Relaxed structures: BaFeO3

In BaFeO3, a fraction x of the Ba atoms was replaced by Sr. Every composition used one cell of 15 atoms with 3 of these sites, and the atoms and the lattice relaxed.

BaFeO3 (Pm-3m), spin-polarized, relaxed in r2SCAN:
{"group": "Pm-3m", "cell": {"a": 3.939}, "sites": [["Ba", "1a", 0, 0, 0], ["Fe", "1b", 0.5, 0.5, 0.5], ["O", "3c", 0, 0.5, 0.5]]}

BaFeO3 (started in Pm-3m), spin-polarized, relaxed in HSE06:
{"group": "R-3m", "cell": {"a": 5.573, "c": 6.824}, "sites": [["Ba", "3a", 0, 0, 0], ["Fe", "3b", 0, 0, 0.5], ["O", "9e", 0, 0.5, 0]]}

Ba2SrFe3O9 (P-3m1), spin-polarized, relaxed in PBEsol:
{"group": "P-3m1", "cell": {"a": 5.452, "c": 6.669}, "sites": [["Ba", "2d", "1/3", "2/3", 0.6662], ["Fe", "1b", 0, 0, 0.5], ["Fe", "2d", "1/3", "2/3", 0.1649], ["O", "3e", 0, 0.5, 0], ["O", "6i", 0.1648, 0.3296, 0.3286], ["Sr", "1a", 0, 0, 0]]}

Ba2SrFe3O9 (P-3m1), spin-polarized, relaxed in HSE06:
{"group": "P-3m1", "cell": {"a": 5.527, "c": 6.759}, "sites": [["Ba", "2d", "1/3", "2/3", 0.6666], ["Fe", "1b", 0, 0, 0.5], ["Fe", "2d", "1/3", "2/3", 0.1649], ["O", "3e", 0, 0.5, 0], ["O", "6i", 0.1649, 0.3298, 0.3285], ["Sr", "1a", 0, 0, 0]]}

BaSr2Fe3O9 (P-3m1), spin-polarized, relaxed in PBEsol:
{"group": "P-3m1", "cell": {"a": 5.404, "c": 6.611}, "sites": [["Ba", "1b", 0, 0, 0.5], ["Fe", "1a", 0, 0, 0], ["Fe", "2d", "1/3", "2/3", 0.6681], ["O", "3f", 0, 0.5, 0.5], ["O", "6i", 0.1685, 0.337, 0.8378], ["Sr", "2d", "1/3", "2/3", 0.1653]]}

BaSr2Fe3O9 (P-3m1), spin-polarized, relaxed in HSE06:
{"group": "P-3m1", "cell": {"a": 5.478, "c": 6.699}, "sites": [["Ba", "1b", 0, 0, 0.5], ["Fe", "1a", 0, 0, 0], ["Fe", "2d", "1/3", "2/3", 0.6679], ["O", "3f", 0, 0.5, 0.5], ["O", "6i", 0.1685, 0.337, 0.8379], ["Sr", "2d", "1/3", "2/3", 0.1647]]}
